GaInSiGeO7 (P1)

This crystal was built from ScInSi2O7 (C2; itself made from In2Si2O7 by substitution) by replacing 50% of the Si by Ge in an ordered pattern, then replacing Sc by Ga.

PBE: plane-wave DFT, gave the structure
B3LYP: hybrid DFT, at the PBE geometry
MACE-MPA-0: machine-learned potential, relaxed for itself

Computing times, on virtual CPUs of a shared Intel Xeon (Granite Rapids) server
Method | k-points | One run
PBE | 6×5×5 | 2.8 min on 1 CPU
r2SCAN | 6×5×5 | 1.8 min on 1 CPU
B3LYP | 3×3×3 | 3.5 min on 2 CPUs
MACE-MPA-0 | n/a | under 1 s on 1 CPU
One run is the wall time to compute the 11-atom cell from scratch, at fixed geometry with those k-points, plus any analysis of its bands, orbitals and charges, which differs between methods.

The crystal is triclinic (P1). Its primitive cell in fractional coordinates:
a, b, c = 4.887, 5.424, 5.278 Å; α, β, γ = 107.28°, 97.06°, 96.16°
O 0.7761 0.9527 0.6325
O 0.2119 0.3969 0.0362
O 0.2033 0.0964 0.4421
O 0.7914 0.5992 0.9008
O 0.4521 0.9481 0.0238
O 0.3206 0.5872 0.5617
O 0.7648 0.3805 0.3807
Ge 0.4029 0.254 0.2531
Si 0.5899 0.7801 0.7791
Ga 0.9796 0.3017 0.6866
In 0.0076 0.7031 0.3033

In has 6 O at 2.11 to 2.36 Å; Ga has 6 O at 1.94 to 2.44 Å; Si has 4 O at 1.61 to 1.66 Å.

At 0 K, MACE-MPA-0 finds no imaginary vibration at the zone centre.

Property | Method and value
Band gap (eV) | PBE gives 2.54, B3LYP gives 4.57
Formation energy (eV/atom) | PBE gives −1.928, MACE-MPA-0 gives −2.126
Volume per atom (Å³) | PBE gives 11.91, MACE-MPA-0 gives 11.91
Bulk modulus (GPa) | MACE-MPA-0 gives 133
Harmonic-mean electron mass (m_e) | PBE gives 0.302

In PBE the gap is indirect; the valence edge is mainly O p.